Crystal record: Zr2S3Te (Pm)

Zr2S3Te was derived from Hf2S3Te (Pm; itself made from HfS2 by substitution) by replacing Hf by Zr.

How was it computed?
Structure relaxed by r2SCAN+D3(BJ) in a DFT program. Also run on that structure: the hybrid HSEsol. Relaxed separately: the hybrid HSE06+D3(BJ) and rVV10.

Computing times, on virtual CPUs of a shared Intel Xeon server
Method | k-points | One run
r2SCAN+D3(BJ) | 6×10×6 | 2.1 min on 1 CPU
rVV10 | 6×10×6 | 2.4 min on 1 CPU
r2SCAN | 6×10×6 | 1.8 min on 1 CPU
HSEsol | 3×6×3 | 1.8 min on 1 CPU
HSE06+D3(BJ) | 5×8×5 | 3.6 min on 2 CPUs
One run is the wall time to compute the 6-atom cell from scratch, at fixed geometry with those k-points, plus any analysis of its bands, orbitals and charges, which differs between methods.

Spin-orbit coupling is left out of the properties listed below, though the crystal holds Te. The formation energy's elemental references include the S8 molecule. HSE06+D3(BJ): In tests on layered crystals, this functional made a layer's own lattice about 1% too small, and put the layers about 3% too close. HSEsol is HSE06's screened hybrid on PBEsol in place of PBE. The density of states is a broadened average over interpolated bands, and can be 20% or more from the value at the Fermi level itself.

What does the calculation predict?
Property | Method and value
Band gap (eV) | r2SCAN+D3(BJ) gives 0.09, HSE06+D3(BJ) gives 0.20, rVV10 gives 0.00, HSEsol gives 0.32
Formation energy (eV/atom) | r2SCAN+D3(BJ) gives −1.664, HSE06+D3(BJ) gives −1.640, rVV10 gives −1.476
Volume per atom (Å³) | r2SCAN+D3(BJ) gives 25.34, HSE06+D3(BJ) gives 23.51, rVV10 gives 25.70
Bulk modulus (GPa) | rVV10 gives 32
Density of states at E_F (states/eV per atom) | rVV10 gives 0.11
Shear modulus (GPa) | rVV10 gives 19
Highest phonon at Γ (cm⁻¹) | r2SCAN+D3(BJ) gives 318, rVV10 gives 302

What is known of its stability?
At 0 K, r2SCAN+D3(BJ) finds no imaginary vibration at the zone centre.

Where are the atoms?
The crystal is monoclinic (Pm). Its primitive cell in extended XYZ format, in Å:
6
Lattice="6.2643 0 0.0373 0 3.7446 0 0.0391 0 6.4814" pbc="T T T"
S 4.848 0 4.379
S 1.353 0 2.156
S 4.769 1.872 1.115
Te 1.835 1.872 5.389
Zr 6.145 0 0.079
Zr 6.205 1.872 3.235